Relaxed structures: Ba2Pt5Au5

The amount of Hg in Ba2Pt5Au5 was varied, by putting it in place of one Au atom (next to 2 Au and 4 Pt) in cells of 24 and 12 atoms. In each cell the atoms and the lattice relaxed.

Ba2Pt5Au5 (Pmmm), relaxed in r2SCAN+SOC (our DFT code) (doubtful: the k-mesh, or the interpolation on it, may be too coarse):
{"group": "Pmmm", "cell": {"a": 4.453, "b": 5.625, "c": 9.824}, "sites": [["Au", "1f", 0.5, 0.5, 0], ["Au", "2q", 0, 0, 0.3327], ["Au", "2r", 0, 0.5, 0.1749], ["Ba", "1a", 0, 0, 0], ["Ba", "1g", 0, 0.5, 0.5], ["Pt", "1d", 0.5, 0, 0.5], ["Pt", "4v", 0.5, 0.2503, 0.2535]]}

Ba2Pt5Au5 (Pmmm), relaxed in HSE06 (our DFT code):
{"group": "Pmmm", "cell": {"a": 4.481, "b": 5.627, "c": 9.816}, "sites": [["Au", "1f", 0.5, 0.5, 0], ["Au", "2q", 0, 0, 0.3332], ["Au", "2r", 0, 0.5, 0.1753], ["Ba", "1a", 0, 0, 0], ["Ba", "1g", 0, 0.5, 0.5], ["Pt", "1d", 0.5, 0, 0.5], ["Pt", "4v", 0.5, 0.2494, 0.2526]]}

Ba2Pt5Au5 (Pmmm), relaxed in rev-vdW-DF2 (CP2K):
{"group": "Pmmm", "cell": {"a": 4.484, "b": 5.654, "c": 9.875}, "sites": [["Au", "1f", 0.5, 0.5, 0], ["Au", "2q", 0, 0, 0.3328], ["Au", "2r", 0, 0.5, 0.1747], ["Ba", "1a", 0, 0, 0], ["Ba", "1g", 0, 0.5, 0.5], ["Pt", "1d", 0.5, 0, 0.5], ["Pt", "4v", 0.5, 0.2504, 0.2534]]}

Hg substituting for Au (next to 2 Au and 4 Pt) in Ba2Pt5Au5 (Pmmm), 10% Hg, relaxed in r2SCAN (our DFT code) (doubtful: the k-mesh, or the interpolation on it, may be too coarse):
{"group": "Fmm2", "cell": {"a": 8.954, "b": 11.305, "c": 19.693}, "sites": [["Au", "4a", 0, 0, 0.1621], ["Au", "4a", 0, 0, 0.3382], ["Au", "4a", 0, 0, 0.8365], ["Au", "8c", 0, 0.2489, 0.5833], ["Au", "8c", 0, 0.2494, 0.9167], ["Au", "8d", 0.2483, 0, 0.2506], ["Ba", "4a", 0, 0, 0.4975], ["Ba", "4a", 0, 0, 0.9996], ["Ba", "8c", 0, 0.246, 0.2515], ["Hg", "4a", 0, 0, 0.6621], ["Pt", "8b", 0.25, 0.25, 0], ["Pt", "16e", 0.2492, 0.1257, 0.1234], ["Pt", "16e", 0.2498, 0.1253, 0.8766]]}

Hg substituting for Au (next to 2 Au and 4 Pt) in Ba2Pt5Au5 (Pmmm), 10% Hg, relaxed in PBEsol (our DFT code) (doubtful: the k-mesh, or the interpolation on it, may be too coarse):
{"group": "Fmm2", "cell": {"a": 8.904, "b": 11.172, "c": 19.473}, "sites": [["Au", "4a", 0, 0, 0.1622], ["Au", "4a", 0, 0, 0.3382], ["Au", "4a", 0, 0, 0.8365], ["Au", "8c", 0, 0.2488, 0.5832], ["Au", "8c", 0, 0.2494, 0.9165], ["Au", "8d", 0.2481, 0, 0.2506], ["Ba", "4a", 0, 0, 0.4978], ["Ba", "4a", 0, 0, 0.9997], ["Ba", "8c", 0, 0.246, 0.2513], ["Hg", "4a", 0, 0, 0.6627], ["Pt", "8b", 0.25, 0.25, 0.5], ["Pt", "16e", 0.249, 0.1256, 0.1233], ["Pt", "16e", 0.2498, 0.1251, 0.8767]]}

Hg substituting for Au (next to 2 Au and 4 Pt) in Ba2Pt5Au5 (Pmmm), 10% Hg, relaxed in r2SCAN+SOC (our DFT code) (doubtful: the k-mesh, or the interpolation on it, may be too coarse):
{"group": "Fmm2", "cell": {"a": 8.916, "b": 11.292, "c": 19.686}, "sites": [["Au", "4a", 0, 0, 0.1622], ["Au", "4a", 0, 0, 0.338], ["Au", "4a", 0, 0, 0.8364], ["Au", "8c", 0, 0.2489, 0.5833], ["Au", "8c", 0, 0.2495, 0.9166], ["Au", "8d", 0.2483, 0, 0.2506], ["Ba", "4a", 0, 0, 0.4977], ["Ba", "4a", 0, 0, 0.9996], ["Ba", "8c", 0, 0.2462, 0.2513], ["Hg", "4a", 0, 0, 0.6624], ["Pt", "8b", 0.25, 0.25, 0.5], ["Pt", "16e", 0.2491, 0.1256, 0.1233], ["Pt", "16e", 0.2498, 0.1251, 0.8766]]}

Hg substituting for Au (next to 2 Au and 4 Pt) in Ba2Pt5Au5 (Pmmm), 10% Hg, relaxed in HSE06 (our DFT code):
{"group": "Fmm2", "cell": {"a": 8.958, "b": 11.322, "c": 19.68}, "sites": [["Au", "4a", 0, 0, 0.162], ["Au", "4a", 0, 0, 0.3378], ["Au", "4a", 0, 0, 0.8368], ["Au", "8c", 0, 0.2493, 0.9169], ["Au", "8c", 0, 0.2496, 0.5833], ["Au", "8d", 0.2487, 0, 0.2506], ["Ba", "4a", 0, 0, 0.497], ["Ba", "4a", 0, 0, 0.9995], ["Ba", "8c", 0, 0.2459, 0.2518], ["Hg", "4a", 0, 0, 0.6617], ["Pt", "8b", 0.25, 0.25, 0], ["Pt", "16e", 0.2499, 0.1258, 0.1237], ["Pt", "16e", 0.25, 0.1255, 0.3763]]}

Hg substituting for Au (next to 2 Au and 4 Pt) in Ba2Pt5Au5 (Pmmm), 20% Hg, relaxed in r2SCAN (our DFT code) (doubtful: the k-mesh, or the interpolation on it, may be too coarse):
12
Lattice="4.4647 0 0 0 5.6915 0 0 0 9.8796" pbc="T T T"
Hg 0 2.846 1.753
Pt 2.232 1.403 2.498
Pt 2.232 4.289 2.498
Au 0 0 3.302
Pt 2.232 0 4.941
Ba 0 2.846 5
Au 0 0 6.575
Pt 2.232 1.413 7.385
Pt 2.232 4.278 7.385
Au 0 2.846 8.152
Ba 0 0 9.813
Au 2.232 2.846 9.854

Hg substituting for Au (next to 2 Au and 4 Pt) in Ba2Pt5Au5 (Pmmm), 20% Hg, relaxed in PBEsol (our DFT code) (doubtful: the k-mesh, or the interpolation on it, may be too coarse):
12
Lattice="4.4384 0 0 0 5.6261 0 0 0 9.7668" pbc="T T T"
Hg 0 2.813 1.722
Pt 2.219 1.389 2.473
Pt 2.219 4.238 2.473
Au 0 0 3.267
Pt 2.219 0 4.886
Ba 0 2.813 4.937
Au 0 0 6.503
Pt 2.219 1.4 7.298
Pt 2.219 4.227 7.298
Au 0 2.813 8.06
Ba 0 0 9.706
Au 2.219 2.813 9.744

Hg substituting for Au (next to 2 Au and 4 Pt) in Ba2Pt5Au5 (Pmmm), 20% Hg, relaxed in r2SCAN+SOC (our DFT code) (doubtful: the k-mesh, or the interpolation on it, may be too coarse):
12
Lattice="4.4464 0 0 0 5.6829 0 0 0 9.8748" pbc="T T T"
Hg 0 2.841 1.747
Pt 2.223 1.4 2.497
Pt 2.223 4.282 2.497
Au 0 0 3.302
Pt 2.223 0 4.939
Ba 0 2.841 4.993
Au 0 0 6.574
Pt 2.223 1.413 7.38
Pt 2.223 4.27 7.38
Au 0 2.841 8.151
Ba 0 0 9.815
Au 2.223 2.841 9.849

Hg substituting for Au (next to 2 Au and 4 Pt) in Ba2Pt5Au5 (Pmmm), 20% Hg, relaxed in HSE06 (our DFT code):
12
Lattice="4.4692 0 0 0 5.6934 0 0 0 9.8769" pbc="T T T"
Hg 0 2.847 1.759
Pt 2.235 1.404 2.492
Pt 2.235 4.289 2.492
Au 0 0 3.299
Pt 2.235 0 4.938
Ba 0 2.847 5.007
Au 0 0 6.569
Pt 2.235 1.411 7.389
Pt 2.235 4.283 7.389
Au 0 2.847 8.15
Ba 0 0 9.801
Au 2.235 2.847 9.853

Hg substituting for Au (next to 2 Au and 4 Pt) in Ba2Pt5Au5 (Pmmm), 20% Hg, relaxed in rev-vdW-DF2 (CP2K):
12
Lattice="4.4893 0 0 0 5.713 0 0 0 9.9249" pbc="T T T"
Hg 0 2.856 1.744
Pt 2.245 1.407 2.517
Pt 2.245 4.306 2.517
Au 0 0 3.323
Pt 2.245 0 4.968
Ba 0 2.856 5.012
Au 0 0 6.609
Pt 2.245 1.421 7.417
Pt 2.245 4.292 7.417
Au 0 2.856 8.19
Ba 0 0 9.866
Au 2.245 2.856 9.895
